Relaxed structures: SnSi3C2Ge2

Shear strain was applied to SnSi3C2Ge2 between [001] and [010]. The strain is the decrease of the right angle between them, in hundredths of a radian. Indices refer to the conventional cell of the ordered crystal (Pm). Only the atoms relaxed in the strained cells.

SnSi3C2Ge2 (Pm), +1.5% shear strain between [001] and [010], relaxed in PBE:
8
Lattice="7.0869 0.0534 -5.2087 0.0228 3.0609 0 1.0679 0.008 5.2101" pbc="T T T"
Si 5.466 1.519 -2.891
C 3.562 1.552 -2.48
Si 3.115 0.025 -1.493
Sn 6.179 0.058 -0.192
C 3.89 0.031 0.182
Si 3.565 1.565 1.169
Ge 1.104 1.561 1.808
Ge 1.706 0.026 3.903

SnSi3C2Ge2 (Pm), +3% shear strain between [001] and [010], relaxed in PBE:
8
Lattice="7.0869 0.1069 -5.2087 0.0457 3.0609 0 1.0679 0.0161 5.2101" pbc="T T T"
Si 5.476 1.512 -2.887
C 3.574 1.574 -2.48
Si 3.115 0.051 -1.492
Sn 6.18 0.112 -0.195
C 3.89 0.063 0.182
Si 3.577 1.599 1.169
Ge 1.114 1.59 1.806
Ge 1.707 0.051 3.903

SnSi3C2Ge2 (Pm), +4.5% shear strain between [001] and [010], relaxed in PBE:
8
Lattice="7.0869 0.1603 -5.2087 0.0685 3.0609 0 1.0679 0.0241 5.2101" pbc="T T T"
Si 5.485 1.508 -2.882
C 3.585 1.597 -2.48
Si 3.116 0.078 -1.492
Sn 6.181 0.162 -0.198
C 3.891 0.094 0.182
Si 3.589 1.633 1.169
Ge 1.125 1.619 1.804
Ge 1.708 0.076 3.902
